Be6TeS5 (Cm)

Be6TeS5 was modelled from BeSe (F-43m) by replacing Se by S, then replacing 16.7% of the S by Te in an ordered pattern.

PBEsol: plane-wave DFT (VASP), gave the structure
PET-MAD-S 1.6: machine-learned potential, relaxed for itself

Computing times, on virtual CPUs of a shared Intel Xeon server
Method | k-points | One run
PBEsol (VASP) | 5×5×5 | 90 s on 1 CPU
PET-MAD-S 1.6 | n/a | under 1 s on 1 CPU
One run is the wall time to compute the 12-atom cell from scratch, at fixed geometry with those k-points, plus any analysis of its bands, orbitals and charges, which differs between methods.

Spin-orbit coupling is left out of the properties listed below, though the crystal holds Te. The formation energy's elemental references include the S8 molecule.

The crystal is monoclinic (Cm). Its primitive cell in POSCAR format:
Be6TeS5
1.0
-2.4838 1.7605 -5.2749
4.9676 -3.5209 0
-4.9648 -3.5169 0
Be Te S
6 1 5
Direct
0 0.0097 0.033
0 0.467 0.4893
0.3683 0.1959 0.4908
0.3324 0.6661 0.9984
0.6676 0.3337 0.9984
0.6317 0.8276 0.4908
0 0.8751 0.6243
0 0.3744 0.1249
0.3426 0.0471 0.1255
0.3312 0.54 0.6246
0.6688 0.2089 0.6246
0.6574 0.7045 0.1255

At 0 K, PBEsol finds no imaginary vibration at the zone centre. Its PBEsol energy of mixing from BeS and BeTe in the F-43m structure is +50 meV/atom.

Property | Method and value
Band gap (eV) | PBEsol gives 2.24
Formation energy (eV/atom) | PBEsol gives −0.924, PET-MAD-S 1.6 gives −1.069
Volume per atom (Å³) | PBEsol gives 15.36, PET-MAD-S 1.6 gives 15.57
Mean static permittivity | PBEsol gives 7.8

In PBEsol the gap is indirect; the valence edge is mainly S p and Te p; the conduction edge is mainly Be p and S s. Local-orbital PBEsol in the program GPAW disagrees on the band gap, giving 3.28 eV.